Computed properties of In2Al3P3Sb2 (R3m)

The starting structure is that of AlP (F-43m), with 2/5 of the Al replaced by In and 2/5 of the P replaced by Sb in one ordered arrangement.

r2SCAN: meta-GGA DFT (our DFT code), gave the structure
HSE06: hybrid DFT (VASP), at the r2SCAN geometry
PBEsol: plane-wave DFT (our DFT code), relaxed for itself

Computing times, on virtual CPUs of a shared AMD EPYC server
Method | k-points | One run
r2SCAN (our DFT code) | 7×7×7 | 1.9 min on 1 CPU
r2SCAN (VASP) | 7×7×7 | not given
PBEsol (our DFT code) | 7×7×7 | 74 s on 1 CPU
r2SCAN+D4 (our DFT code) | 7×7×7 | 1.8 min on 2 CPUs
HISS (our DFT code) | 4×4×4 | 90 s on 2 CPUs
HSE06 (VASP) | 4×4×4 | not given
One run is the wall time to compute the 10-atom cell from scratch, at fixed geometry with those k-points, plus any analysis of its bands, orbitals and charges, which differs between methods. Semilocal runs correct the energies, forces and stresses of HISS (our DFT code) and HSE06 (VASP) for a coarse k-mesh, and a single run's time leaves them out.

Spin-orbit coupling is left out of the properties listed below, though the crystal holds Sb. The formation energy's elemental references include orthorhombic P. The HSE06 k-mesh is coarse, which can put its gap about 0.1 eV off.

The crystal is trigonal (R3m). Its primitive cell in JSON:
{"lattice_angstrom": [[2.0865, 3.6139, 0.0], [-2.0865, 3.6139, 0.0], [0.0, -2.4093, 17.2238]], "species": ["Al", "Al", "Al", "P", "P", "P", "In", "In", "Sb", "Sb"], "fractional": [[0.1972, 0.1972, 0.5915], [0.7931, 0.7931, 0.3793], [0.4007, 0.4007, 0.2022], [0.6547, 0.6547, 0.964], [0.4467, 0.4467, 0.3402], [0.0545, 0.0545, 0.1634], [0.0046, 0.0046, 0.0139], [0.6056, 0.6056, 0.8168], [0.2483, 0.2483, 0.7448], [0.8447, 0.8447, 0.534]]}

Band gap (eV): r2SCAN gives 0.05, HSE06 gives 0.29, PBEsol gives 0.00
Formation energy (eV/atom): r2SCAN gives −0.346, PBEsol gives −0.196
Volume per atom (Å³): r2SCAN gives 25.98, PBEsol gives 25.67
Bulk modulus (GPa): PBEsol gives 60

The r2SCAN gap is so narrow that the bands may be crossed or inverted. The hybrid HISS in our DFT code disagrees on the band gap, giving 0.56 eV.

At 0 K, PBEsol finds no imaginary vibration at the zone centre.